Monoclinic LaAlTe2 from first principles

This crystal was modelled from LaGaSe2 (P21/m) by replacing Ga by Al, then replacing Se by Te.

The geometry is from r2SCAN (VASP, 450 eV cutoff) under symmetry constraints. Values from the hybrid HSE06 (VASP), PBEsol (VASP) and the machine-learned potential SevenNet-l3i5 follow a separate relaxation.

Computing times, on virtual CPUs of a shared Intel Xeon server
Method | k-points | One run
r2SCAN (VASP) | 5×6×3 | 8.1 min on 1 CPU
PBEsol (VASP) | 5×6×3 | 2.8 min on 1 CPU
HSEsol (VASP) | 3×4×2 | 8.1 min on 8 CPUs
HSE06 (VASP) | 3×4×2 | 3.6 min on 16 CPUs
SevenNet-l3i5 | n/a | under 1 s on 1 CPU
One run is the wall time to compute the 8-atom cell from scratch, at fixed geometry with those k-points, plus any analysis of its bands, orbitals and charges, which differs between methods. Semilocal runs correct the energies, forces and stresses of HSEsol (VASP) and HSE06 (VASP) for a coarse k-mesh, and a single run's time leaves them out.

Spin-orbit coupling is left out of the properties listed below, though the crystal holds Te. The HSE06 k-mesh is coarse, which can put its gap about 0.05 eV off.

Monoclinic, P21/m (No. 11), with a = 6.373 Å, b = 4.409 Å, c = 8.948 Å, β = 110.3°
Al 2e (0.727, 1/4, 0.192)
Te 2e (0.299, 1/4, 0.586), 2e (0.278, 1/4, 0.065)
La 2e (0.133, 3/4, 0.290)

At 0 K, PBEsol finds no imaginary vibration at the zone centre.

Band gap (eV): r2SCAN gives 0.98, HSE06 gives 1.16, PBEsol gives 0.64
Formation energy (eV/atom): r2SCAN gives −1.176, HSE06 gives −1.204, PBEsol gives −1.028, SevenNet-l3i5 gives −0.931
Volume per atom (Å³): r2SCAN gives 29.47, HSE06 gives 28.96, PBEsol gives 28.02, SevenNet-l3i5 gives 30.10
Bulk modulus (GPa): r2SCAN gives 49, PBEsol gives 55, SevenNet-l3i5 gives 48
Harmonic-mean electron mass (m_e): r2SCAN gives 0.355, HSE06 gives 0.300, PBEsol gives 0.298
Harmonic-mean hole mass (m_e): r2SCAN gives 0.30, HSE06 gives 0.27, PBEsol gives 0.25

In r2SCAN the gap is indirect. r2SCAN in the program GPAW has no result, as it didn't converge within the allowed steps. SCAN in the program GPAW has no result, as it didn't converge within the allowed steps.